Trigonal InAl5N3P3 from first principles

The starting structure is that of AlN (P6_3mc), with 1/2 of the N replaced by P and 1/6 of the Al replaced by In in one ordered arrangement.

Method
PBE: plane-wave DFT (Quantum ESPRESSO), gave the structure
PET-OMAD-S: machine-learned potential, relaxed for itself
PBEsol: plane-wave DFT (VASP), relaxed for itself

Computing times, on virtual CPUs of a shared server
Method | k-points | One run
PBE (Quantum ESPRESSO) | 10×10×2 | 4.8 min on 8 CPUs
PBEsol (VASP) | 10×10×2 | not given
rSCAN (GPAW) | 10×10×2 | not given
HSE06 (VASP) | 5×5×1 | not given
PET-OMAD-S | n/a | under 1 s on 1 CPU
One run is the wall time to compute the 12-atom cell from scratch, at fixed geometry with those k-points, plus any analysis of its bands, orbitals and charges, which differs between methods.

The density of states is a broadened average over interpolated bands, and can be 20% or more from the value at the Fermi level itself. The formation energy's elemental references include orthorhombic P.

Structure
The crystal is trigonal (P3m1). Its primitive cell in extended XYZ format, in Å:
12
Lattice="3.5203 0 0 -1.7601 3.0486 0 0 0 17.9325" pbc="T T T"
N 0 0 5.492
N 0 0 11.27
N 0 0 17.042
Al 1.76 1.016 5.978
Al 0 0 9.362
Al 1.76 1.016 11.742
Al 0 0 15.125
Al 1.76 1.016 17.493
P 1.76 1.016 1.945
P 1.76 1.016 8.354
P 1.76 1.016 14.126
In 0 0 3.296

Properties
Method | Formation energy (eV/atom) | Volume per atom (Å³) | Bulk modulus (GPa) | Density of states within 0.4 eV of E_F (states/eV per atom)
PBE | −0.489 | 16.04 | n/a | 0.08
PET-OMAD-S | −0.527 | 15.65 | 108 | n/a
PBEsol | −0.533 | 15.64 | n/a | 0.09

It has no band gap in PBE.

Stability
At 0 K, PET-OMAD-S finds no imaginary vibration in a supercell of 48 atoms.